Relaxed structures: PtSi

Films of PtSi with (010) faces were cut to different thicknesses. Each has the bulk's composition, and bare surfaces. The in-plane lattice was held at the bulk's, and all atoms relaxed.

The (010) surface of PtSi (Pnma), 9.1 Å film, relaxed in PBE (VASP):
20
Lattice="5.997 0 0 0 5.6576 0 0 0 20.2735" pbc="T T F"
Si 2.625 1.019 6.538
Si 0.373 3.848 6.538
Pt 4.819 0.046 6.72
Pt 4.177 2.874 6.72
Pt 1.221 0.015 8.317
Si 5.514 1.769 8.312
Pt 1.778 2.843 8.317
Si 3.482 4.598 8.312
Si 2.503 0.996 10.137
Pt 4.163 2.77 10.137
Si 0.496 3.825 10.137
Pt 4.833 5.599 10.137
Pt 1.221 0.015 11.956
Si 5.514 1.769 11.961
Pt 1.778 2.843 11.956
Si 3.482 4.598 11.961
Pt 4.819 0.046 13.553
Pt 4.177 2.874 13.553
Si 2.625 1.019 13.736
Si 0.373 3.848 13.736
